Relaxed structures: CdO

Films of CdO were cut with (001) or (110) faces. Each has the bulk's composition, and bare surfaces. The in-plane lattice was held at the bulk's, and all atoms relaxed.

CdO (Pm-3n), relaxed in HSE06 (VASP):
{"group": "Pm-3n", "cell": {"a": 6.245}, "sites": [["Cd", "6c", 0, 0.5, 0.25], ["O", "6d", 0, 0.25, 0.5]]}

CdO (Pm-3n), relaxed in N12 (VASP):
{"group": "Pm-3n", "cell": {"a": 6.217}, "sites": [["Cd", "6c", 0, 0.5, 0.25], ["O", "6d", 0, 0.25, 0.5]]}

The (001) surface of CdO (Pm-3n), 11.4 Å film, relaxed in HSE06 (VASP):
22
Lattice="6.2449 0 0 0 6.2449 0 0 0 22.3308" pbc="T T F"
O 1.626 3.122 6.576
O 4.619 3.122 6.576
Cd 3.122 1.661 6.822
Cd 3.122 4.584 6.822
Cd 0 3.122 7.932
O 3.122 0 8.103
O 0 1.572 9.601
O 0 4.673 9.601
Cd 1.521 0 9.669
Cd 4.724 0 9.669
O 3.122 0 11.165
Cd 0 3.122 11.165
Cd 3.122 1.601 12.662
O 1.55 3.122 12.73
O 4.694 3.122 12.73
Cd 3.122 4.644 12.662
O 3.122 0 14.228
Cd 0 3.122 14.399
Cd 1.461 0 15.508
Cd 4.784 0 15.508
O 0 1.497 15.754
O 0 4.748 15.754

The (001) surface of CdO (Pm-3n), 11.4 Å film, relaxed in PBEsol (VASP):
22
Lattice="6.2206 0 0 0 6.2206 0 0 0 22.3308" pbc="T T F"
O 1.612 3.11 6.539
O 4.609 3.11 6.539
Cd 3.11 1.657 6.87
Cd 3.11 4.564 6.87
Cd 0 3.11 7.922
O 3.11 0 8.14
O 0 1.581 9.584
O 0 4.64 9.584
Cd 1.507 0 9.687
Cd 4.713 0 9.687
O 3.11 0 11.165
Cd 0 3.11 11.165
Cd 3.11 1.603 12.644
Cd 3.11 4.618 12.644
O 1.53 3.11 12.746
O 4.691 3.11 12.746
O 3.11 0 14.191
Cd 0 3.11 14.409
Cd 1.454 0 15.461
Cd 4.767 0 15.461
O 0 1.499 15.792
O 0 4.722 15.792

The (001) surface of CdO (Pm-3n), 11.4 Å film, relaxed in r2SCAN (VASP):
22
Lattice="6.2443 0 0 0 6.2443 0 0 0 22.3308" pbc="T T F"
O 1.619 3.122 6.545
O 4.626 3.122 6.545
Cd 3.122 1.661 6.837
Cd 3.122 4.584 6.837
Cd 0 3.122 7.921
O 3.122 0 8.121
O 0 1.58 9.589
O 0 4.665 9.589
Cd 1.518 0 9.673
Cd 4.726 0 9.673
O 3.122 0 11.165
Cd 0 3.122 11.165
Cd 3.122 1.604 12.657
O 1.543 3.122 12.742
O 4.702 3.122 12.742
Cd 3.122 4.64 12.657
O 3.122 0 14.21
Cd 0 3.122 14.41
Cd 1.462 0 15.494
Cd 4.783 0 15.494
O 0 1.504 15.786
O 0 4.741 15.786

The (001) surface of CdO (Pm-3n), 11.4 Å film, relaxed in N12 (VASP):
22
Lattice="6.2169 0 0 0 6.2169 0 0 0 22.3308" pbc="T T F"
O 1.611 3.108 6.58
O 4.606 3.108 6.58
Cd 3.108 1.654 6.847
Cd 3.108 4.563 6.847
Cd 0 3.108 7.945
O 3.108 0 8.127
O 0 1.569 9.602
O 0 4.648 9.602
Cd 1.513 0 9.677
Cd 4.704 0 9.677
O 3.108 0 11.165
Cd 0 3.108 11.165
Cd 3.108 1.595 12.654
O 1.539 3.108 12.728
O 4.678 3.108 12.728
Cd 3.108 4.622 12.654
O 3.108 0 14.204
Cd 0 3.108 14.386
Cd 1.454 0 15.484
Cd 4.763 0 15.484
O 0 1.498 15.751
O 0 4.719 15.751

The (110) surface of CdO (Pm-3n), 8.8 Å film, relaxed in HSE06 (VASP):
24
Lattice="6.2449 0 0 0 8.8316 0 0 0 19.5979" pbc="T T F"
O 3.122 1.102 6.519
O 0 3.313 6.519
Cd 0 5.312 6.824
Cd 3.122 7.935 6.824
Cd 1.561 2.208 7.51
Cd 4.684 2.208 7.51
O 1.561 6.624 7.584
O 4.684 6.624 7.584
O 0 1.105 8.69
O 3.122 3.311 8.69
Cd 3.122 5.494 8.716
Cd 0 7.753 8.716
Cd 0 1.078 10.882
Cd 3.122 3.337 10.882
O 3.122 5.521 10.908
O 0 7.727 10.908
O 1.561 2.208 12.013
O 4.684 2.208 12.013
Cd 1.561 6.624 12.088
Cd 4.684 6.624 12.088
Cd 3.122 0.896 12.774
Cd 0 3.519 12.774
O 0 5.518 13.079
O 3.122 7.729 13.079

The (110) surface of CdO (Pm-3n), 8.8 Å film, relaxed in PBEsol (VASP):
24
Lattice="6.2206 0 0 0 8.7972 0 0 0 19.5979" pbc="T T F"
O 3.11 1.129 6.481
O 0 3.27 6.481
Cd 0 5.256 6.872
Cd 3.11 7.939 6.872
Cd 1.555 2.199 7.523
Cd 4.665 2.199 7.523
O 1.555 6.598 7.589
O 4.665 6.598 7.589
O 0 1.105 8.692
O 3.11 3.294 8.692
Cd 3.11 5.476 8.718
Cd 0 7.72 8.718
Cd 0 1.077 10.88
Cd 3.11 3.321 10.88
O 3.11 5.503 10.906
O 0 7.693 10.906
O 1.555 2.199 12.009
O 4.665 2.199 12.009
Cd 1.555 6.598 12.075
Cd 4.665 6.598 12.075
Cd 3.11 0.858 12.726
Cd 0 3.541 12.726
O 0 5.528 13.117
O 3.11 7.668 13.117

The (110) surface of CdO (Pm-3n), 8.8 Å film, relaxed in r2SCAN (VASP):
24
Lattice="6.2443 0 0 0 8.8308 0 0 0 19.5979" pbc="T T F"
O 3.122 1.123 6.484
O 0 3.292 6.484
Cd 0 5.289 6.846
Cd 3.122 7.957 6.846
Cd 1.561 2.208 7.513
Cd 4.683 2.208 7.513
O 1.561 6.623 7.581
O 4.683 6.623 7.581
O 0 1.108 8.689
O 3.122 3.307 8.689
Cd 3.122 5.496 8.713
Cd 0 7.75 8.713
Cd 0 1.081 10.885
Cd 3.122 3.334 10.885
O 3.122 5.524 10.909
O 0 7.722 10.909
O 1.561 2.208 12.017
O 4.683 2.208 12.017
Cd 1.561 6.623 12.085
Cd 4.683 6.623 12.085
Cd 3.122 0.873 12.752
Cd 0 3.542 12.752
O 0 5.539 13.114
O 3.122 7.707 13.114

The (110) surface of CdO (Pm-3n), 8.8 Å film, relaxed in N12 (VASP):
24
Lattice="6.2169 0 0 0 8.792 0 0 0 19.5979" pbc="T T F"
O 3.108 1.111 6.52
O 0 3.285 6.52
Cd 0 5.282 6.827
Cd 3.108 7.907 6.827
Cd 1.554 2.198 7.531
Cd 4.663 2.198 7.531
O 1.554 6.594 7.581
O 4.663 6.594 7.581
O 0 1.099 8.702
O 3.108 3.297 8.702
Cd 3.108 5.474 8.711
Cd 0 7.714 8.711
Cd 0 1.078 10.887
Cd 3.108 3.318 10.887
O 3.108 5.495 10.896
O 0 7.693 10.896
O 1.554 2.198 12.017
O 4.663 2.198 12.017
Cd 1.554 6.594 12.067
Cd 4.663 6.594 12.067
Cd 3.108 0.885 12.771
Cd 0 3.511 12.771
O 0 5.507 13.077
O 3.108 7.681 13.077
